Relaxed structures: InAlSb2

In InAlSb2, one Sb atom in 16 was replaced by Si, Sn or Te. All runs used one cell of 32 atoms, in which the atoms and the lattice relaxed.

InAlSb2 (I-42d), relaxed in PBEsol (VASP):
{"group": "I-42d", "cell": {"a": 6.388, "c": 12.477}, "sites": [["Al", "4a", 0, 0, 0], ["In", "4b", 0, 0, 0.5], ["Sb", "8d", 0.2303, 0.75, 0.125]]}

Si substituting for Sb in InAlSb2 (I-42d), 1 in 16, relaxed in PBEsol (VASP):
32
Lattice="6.3453 6.3444 -0.0033 -6.3453 6.3444 0.0033 -0.0068 -6.3444 12.4488" pbc="T T T"
In -3.161 3.176 0.04
Al -6.337 6.339 0.013
Al -0.005 6.333 0.028
In -3.169 9.509 0.013
Sb -1.431 1.593 1.59
Sb 1.45 4.726 1.587
Sb -4.856 4.786 1.599
Sb -1.489 7.903 1.594
In 3.188 6.324 3.117
Al -0.015 9.529 3.115
Al 0.1 3.078 3.226
In -3.295 6.48 3.259
Sb -1.601 4.638 4.623
Si 1.584 1.743 4.667
Sb 4.769 4.638 4.712
Sb 1.584 8.049 4.667
In 0.117 0.135 6.079
Al 3.067 3.078 6.109
Al -3.163 3.185 6.223
In -0.021 6.324 6.217
Sb 1.679 -1.558 7.74
Sb -1.688 1.559 7.744
Sb 4.598 1.593 7.744
Sb 1.718 4.726 7.748
In -0.017 -3.169 9.299
Al -3.173 -0.012 9.31
Al 3.159 -0.005 9.326
In -0.008 3.164 9.325
Sb -1.592 -1.468 10.894
Sb -4.766 1.462 10.873
Sb 1.582 1.462 10.914
Sb -1.592 4.878 10.894

Sn substituting for Sb in InAlSb2 (I-42d), 1 in 16, spin-polarized, relaxed in PBEsol (VASP):
32
Lattice="6.3809 6.379 0.0024 -6.3809 6.379 -0.0024 0.0049 -6.379 12.5125" pbc="T T T"
In 3.205 3.192 0.03
Al -0.004 12.741 0.018
Sb -1.49 1.591 1.555
Sb -4.894 4.774 1.569
Sb 1.461 4.799 1.556
Sb -1.465 7.948 1.571
Al -0.001 3.181 3.11
In 3.197 6.361 3.142
Al -0.003 9.563 3.129
In -3.243 6.427 3.169
Sn 1.597 1.785 4.693
Sb -1.611 4.661 4.669
Sb 4.805 4.661 4.716
Sb 1.597 8.091 4.693
In 0.056 0.048 6.214
In -0.003 6.361 6.243
Al -3.184 3.185 6.254
Al 3.195 3.181 6.275
Sb 1.707 -1.605 7.814
Sb -1.722 1.569 7.812
Sb 4.684 1.591 7.831
Sb 1.733 4.799 7.829
In 0.019 -3.204 9.403
Al -3.195 0.012 9.407
Al 3.198 -0.017 9.368
In -0.01 3.192 9.356
Sb -1.591 -1.477 10.948
Sb 1.595 1.471 10.907
Sb -1.591 4.902 10.948
Sb -4.777 1.471 10.988
Al 0.013 0.012 12.489
In 3.18 3.175 12.495

Te substituting for Sb in InAlSb2 (I-42d), 1 in 16, relaxed in PBEsol (VASP):
32
Lattice="6.4282 6.4318 0.0103 -6.4282 6.4318 -0.0103 0.0204 -6.4318 12.4856" pbc="T T T"
In -3.201 3.225 0.006
Al -0.01 6.422 0.008
Sb -4.968 4.826 1.545
Sb -1.475 8.07 1.54
Sb -1.46 1.608 1.561
Sb 1.494 4.823 1.554
In -3.129 6.352 3.046
Al -0.016 3.251 3.094
In 3.208 6.449 3.111
Al 0.013 9.636 3.12
Sb 4.802 4.685 4.645
Te 1.615 1.738 4.685
Sb -1.572 4.685 4.724
Sb 1.615 8.171 4.685
Al -3.212 3.205 6.239
In -0.07 -0.08 6.313
Al 3.246 3.251 6.275
In 0.022 6.449 6.259
Sb 1.769 -1.605 7.814
Sb -1.724 1.638 7.819
Sb 4.689 1.608 7.809
Sb 1.735 4.823 7.815
In 0.003 -3.207 9.354
Al -3.189 -0.009 9.351
Al 3.222 0.009 9.388
In 0.026 3.211 9.396
Sb -1.589 -1.473 10.922
Sb -4.806 1.482 10.885
Sb -1.589 4.962 10.922
Sb 1.628 1.482 10.959
In -3.205 3.211 12.449
Al -6.4 0.009 12.457
